Relaxed structures: Pb3CdTe4

Films of Pb3CdTe4 with (11-20) faces were cut to different thicknesses. Each has the bulk's composition, and bare surfaces. Indices refer to the conventional cell of the ordered crystal (R-3m). On the cubic axes of the simpler crystal in which Cd and Pb aren't told apart, (11-20) is of the type {110}. The in-plane lattice was held at the bulk's, and all atoms relaxed.

The (11-20) surface of Pb3CdTe4 (R-3m), 4.5 Å film, relaxed in PBEsol:
16
Lattice="14.7867 -0.0049 0 -1.3567 7.6455 0 0 0 15.2402" pbc="T T F"
Te 12.779 1.464 6.316
Te 0.651 6.176 6.316
Te 8.753 3.019 6.46
Te 4.677 4.622 6.46
Pb 7.393 -0.002 6.749
Pb 3.302 1.693 6.782
Pb 10.128 5.948 6.782
Cd -0.678 3.823 7.514
Cd 0 0 7.726
Pb 10.806 2.125 8.458
Pb 6.715 3.82 8.491
Pb 2.624 5.516 8.458
Te 5.356 0.799 8.78
Te 8.074 6.841 8.78
Te 1.329 2.353 8.924
Te 12.101 5.287 8.924

The (11-20) surface of Pb3CdTe4 (R-3m), 6.7 Å film, relaxed in PBEsol:
24
Lattice="14.7867 -0.0049 0 -1.3567 7.6455 0 0 0 17.4804" pbc="T T F"
Pb 3.5 2.171 6.469
Te 8.729 2.794 6.481
Te 4.701 4.847 6.481
Pb 9.93 5.47 6.469
Te 13.17 1.296 6.555
Te 0.26 6.344 6.555
Pb 7.393 -0.002 6.709
Cd -0.678 3.823 6.891
Cd 0 0 8.74
Te 5.253 0.902 8.74
Pb 11.069 2.02 8.74
Te 1.57 2.588 8.74
Pb 6.715 3.82 8.74
Te 11.86 5.053 8.74
Pb 2.361 5.62 8.74
Te 8.177 6.739 8.74
Cd -0.678 3.823 10.589
Pb 7.393 -0.002 10.771
Te 13.17 1.296 10.925
Te 0.26 6.344 10.925
Pb 3.5 2.171 11.012
Te 8.729 2.794 10.999
Te 4.701 4.847 10.999
Pb 9.93 5.47 11.012

The (11-20) surface of Pb3CdTe4 (R-3m), 9.0 Å film, relaxed in PBEsol:
32
Lattice="14.7867 -0.0049 0 -1.3567 7.6455 0 0 0 19.7206" pbc="T T F"
Te 12.843 1.449 6.147
Te 0.587 6.191 6.147
Te 8.753 2.986 6.27
Te 4.677 4.654 6.27
Pb 7.393 -0.002 6.652
Pb 3.342 1.831 6.652
Pb 10.088 5.809 6.652
Cd -0.678 3.823 7.168
Cd 0 0 7.563
Pb 10.852 2.117 8.352
Pb 6.715 3.82 8.357
Pb 2.578 5.523 8.352
Te 5.344 0.824 8.69
Te 8.086 6.817 8.69
Te 1.301 2.432 8.76
Te 12.129 5.209 8.76
Te 12.808 1.386 10.961
Te 8.765 2.994 11.03
Te 4.665 4.646 11.03
Te 0.622 6.255 10.961
Pb 7.393 -0.002 11.363
Pb 3.257 1.701 11.369
Pb 10.173 5.94 11.369
Cd -0.678 3.823 12.158
Cd 0 0 12.552
Pb 10.766 1.987 13.069
Pb 6.715 3.82 13.068
Pb 2.664 5.654 13.069
Te 5.355 0.831 13.451
Te 8.075 6.809 13.451
Te 1.266 2.369 13.573
Te 12.164 5.272 13.573

The (11-20) surface of Pb3CdTe4 (R-3m), 11.2 Å film, relaxed in PBEsol:
40
Lattice="14.7867 -0.0049 0 -1.3567 7.6455 0 0 0 21.9609" pbc="T T F"
Te 8.828 2.894 6.379
Te 4.602 4.746 6.379
Pb 7.393 -0.002 6.457
Te 13.079 1.299 6.506
Te 0.351 6.341 6.506
Pb 3.359 2.02 6.571
Pb 10.071 5.62 6.571
Cd -0.678 3.823 7.021
Cd 0 0 8.484
Te 5.395 0.852 8.548
Pb 6.715 3.82 8.52
Te 8.035 6.789 8.548
Pb 10.926 2.025 8.597
Pb 2.504 5.615 8.597
Te 1.42 2.625 8.809
Te 12.01 5.016 8.809
Pb 7.393 -0.002 10.98
Te 13.099 1.193 10.98
Pb 3.491 2.018 10.98
Te 8.694 2.852 10.98
Cd -0.678 3.823 10.98
Te 4.736 4.789 10.98
Pb 9.939 5.623 10.98
Te 0.332 6.448 10.98
Te 1.42 2.625 13.152
Te 12.01 5.016 13.152
Te 5.395 0.852 13.413
Pb 10.926 2.025 13.363
Pb 6.715 3.82 13.441
Pb 2.504 5.615 13.363
Te 8.035 6.789 13.413
Cd 0 0 13.476
Cd -0.678 3.823 14.94
Pb 3.359 2.02 15.389
Pb 10.071 5.62 15.389
Pb 7.393 -0.002 15.504
Te 13.079 1.299 15.455
Te 0.351 6.341 15.455
Te 8.828 2.894 15.582
Te 4.602 4.746 15.582
